Relaxed structures: Zr6BiSb

In Zr6BiSb, one Bi atom in 4 was replaced by As, Ag or Cd. All runs used one cell of 32 atoms, in which the atoms and the lattice relaxed.

Zr6BiSb (Pm-3), relaxed in r2SCAN:
{"group": "Pm-3", "cell": {"a": 5.651}, "sites": [["Bi", "1a", 0, 0, 0], ["Sb", "1b", 0.5, 0.5, 0.5], ["Zr", "6g", 0, 0.2521, 0.5]]}

Zr6BiSb (Pm-3), relaxed in PBEsol:
{"group": "Pm-3", "cell": {"a": 5.584}, "sites": [["Bi", "1a", 0, 0, 0], ["Sb", "1b", 0.5, 0.5, 0.5], ["Zr", "6g", 0, 0.2524, 0.5]]}

Zr6BiSb (Pm-3), relaxed in r2SCAN+SOC:
{"group": "Pm-3", "cell": {"a": 5.649}, "sites": [["Bi", "1a", 0, 0, 0], ["Sb", "1b", 0.5, 0.5, 0.5], ["Zr", "6g", 0, 0.2522, 0.5]]}

Zr6BiSb (Pm-3), relaxed in HISS:
{"group": "Pm-3", "cell": {"a": 5.634}, "sites": [["Bi", "1a", 0, 0, 0], ["Sb", "1b", 0.5, 0.5, 0.5], ["Zr", "6g", 0, 0.2518, 0.5]]}

Zr6BiSb (Pm-3), relaxed in HSE06:
{"group": "Pm-3", "cell": {"a": 5.632}, "sites": [["Bi", "1a", 0, 0, 0], ["Sb", "1b", 0.5, 0.5, 0.5], ["Zr", "6g", 0, 0.2519, 0.5]]}

As substituting for Bi in Zr6BiSb (Pm-3), 1 in 4, relaxed in r2SCAN:
{"group": "Im-3", "cell": {"a": 11.247}, "sites": [["As", "2a", 0, 0, 0], ["Bi", "6b", 0, 0, 0.5], ["Sb", "8c", 0.25, 0.25, 0.25], ["Zr", "24g", 0, 0.1232, 0.2413], ["Zr", "24g", 0, 0.3725, 0.2507]]}

As substituting for Bi in Zr6BiSb (Pm-3), 1 in 4, relaxed in PBEsol:
{"group": "Im-3", "cell": {"a": 11.114}, "sites": [["As", "2a", 0, 0, 0], ["Bi", "6b", 0, 0, 0.5], ["Sb", "8c", 0.25, 0.25, 0.25], ["Zr", "24g", 0, 0.1231, 0.2415], ["Zr", "24g", 0, 0.3723, 0.2508]]}

As substituting for Bi in Zr6BiSb (Pm-3), 1 in 4, relaxed in r2SCAN+SOC:
{"group": "Im-3", "cell": {"a": 11.244}, "sites": [["As", "2a", 0, 0, 0], ["Bi", "6b", 0, 0, 0.5], ["Sb", "8c", 0.25, 0.25, 0.25], ["Zr", "24g", 0, 0.1234, 0.2414], ["Zr", "24g", 0, 0.3725, 0.2507]]}

As substituting for Bi in Zr6BiSb (Pm-3), 1 in 4, relaxed in HISS:
{"group": "Im-3", "cell": {"a": 11.22}, "sites": [["As", "2a", 0, 0, 0], ["Bi", "6b", 0, 0, 0.5], ["Sb", "8c", 0.25, 0.25, 0.25], ["Zr", "24g", 0, 0.1231, 0.2388], ["Zr", "24g", 0, 0.3726, 0.2511]]}

As substituting for Bi in Zr6BiSb (Pm-3), 1 in 4, relaxed in HSE06:
{"group": "Im-3", "cell": {"a": 11.214}, "sites": [["As", "2a", 0, 0, 0], ["Bi", "6b", 0, 0, 0.5], ["Sb", "8c", 0.25, 0.25, 0.25], ["Zr", "24g", 0, 0.1229, 0.2392], ["Zr", "24g", 0, 0.3724, 0.251]]}

Ag substituting for Bi in Zr6BiSb (Pm-3), 1 in 4, relaxed in r2SCAN:
{"group": "Im-3", "cell": {"a": 11.27}, "sites": [["Ag", "2a", 0, 0, 0], ["Bi", "6b", 0, 0, 0.5], ["Sb", "8c", 0.25, 0.25, 0.25], ["Zr", "24g", 0, 0.1225, 0.2488], ["Zr", "24g", 0, 0.3723, 0.2484]]}

Ag substituting for Bi in Zr6BiSb (Pm-3), 1 in 4, relaxed in PBEsol:
{"group": "Im-3", "cell": {"a": 11.134}, "sites": [["Ag", "2a", 0, 0, 0], ["Bi", "6b", 0, 0, 0.5], ["Sb", "8c", 0.25, 0.25, 0.25], ["Zr", "24g", 0, 0.1231, 0.2476], ["Zr", "24g", 0, 0.3726, 0.2485]]}

Ag substituting for Bi in Zr6BiSb (Pm-3), 1 in 4, relaxed in r2SCAN+SOC:
{"group": "Im-3", "cell": {"a": 11.266}, "sites": [["Ag", "2a", 0, 0, 0], ["Bi", "6b", 0, 0, 0.5], ["Sb", "8c", 0.25, 0.25, 0.25], ["Zr", "24g", 0, 0.1226, 0.2488], ["Zr", "24g", 0, 0.3724, 0.2483]]}

Ag substituting for Bi in Zr6BiSb (Pm-3), 1 in 4, relaxed in HISS:
{"group": "Im-3", "cell": {"a": 11.245}, "sites": [["Ag", "2a", 0, 0, 0], ["Bi", "6b", 0, 0, 0.5], ["Sb", "8c", 0.25, 0.25, 0.25], ["Zr", "24g", 0, 0.1214, 0.2521], ["Zr", "24g", 0, 0.3718, 0.2486]]}

Ag substituting for Bi in Zr6BiSb (Pm-3), 1 in 4, relaxed in HSE06:
{"group": "Im-3", "cell": {"a": 11.237}, "sites": [["Ag", "2a", 0, 0, 0], ["Bi", "6b", 0, 0, 0.5], ["Sb", "8c", 0.25, 0.25, 0.25], ["Zr", "24g", 0, 0.1212, 0.2513], ["Zr", "24g", 0, 0.3715, 0.2485]]}

Cd substituting for Bi in Zr6BiSb (Pm-3), 1 in 4, relaxed in r2SCAN:
{"group": "Im-3", "cell": {"a": 11.289}, "sites": [["Bi", "6b", 0, 0, 0.5], ["Cd", "2a", 0, 0, 0], ["Sb", "8c", 0.25, 0.25, 0.25], ["Zr", "24g", 0, 0.1231, 0.2507], ["Zr", "24g", 0, 0.3724, 0.2488]]}

Cd substituting for Bi in Zr6BiSb (Pm-3), 1 in 4, relaxed in PBEsol:
{"group": "Im-3", "cell": {"a": 11.152}, "sites": [["Bi", "6b", 0, 0, 0.5], ["Cd", "2a", 0, 0, 0], ["Sb", "8c", 0.25, 0.25, 0.25], ["Zr", "24g", 0, 0.1235, 0.2498], ["Zr", "24g", 0, 0.3726, 0.2489]]}

Cd substituting for Bi in Zr6BiSb (Pm-3), 1 in 4, relaxed in r2SCAN+SOC:
{"group": "Im-3", "cell": {"a": 11.285}, "sites": [["Bi", "6b", 0, 0, 0.5], ["Cd", "2a", 0, 0, 0], ["Sb", "8c", 0.25, 0.25, 0.25], ["Zr", "24g", 0, 0.1232, 0.2508], ["Zr", "24g", 0, 0.3726, 0.2487]]}

Cd substituting for Bi in Zr6BiSb (Pm-3), 1 in 4, relaxed in HISS:
{"group": "Im-3", "cell": {"a": 11.263}, "sites": [["Bi", "6b", 0, 0, 0.5], ["Cd", "2a", 0, 0, 0], ["Sb", "8c", 0.25, 0.25, 0.25], ["Zr", "24g", 0, 0.1224, 0.2537], ["Zr", "24g", 0, 0.3722, 0.2486]]}

Cd substituting for Bi in Zr6BiSb (Pm-3), 1 in 4, relaxed in HSE06:
{"group": "Im-3", "cell": {"a": 11.256}, "sites": [["Bi", "6b", 0, 0, 0.5], ["Cd", "2a", 0, 0, 0], ["Sb", "8c", 0.25, 0.25, 0.25], ["Zr", "24g", 0, 0.122, 0.2531], ["Zr", "24g", 0, 0.3717, 0.2488]]}
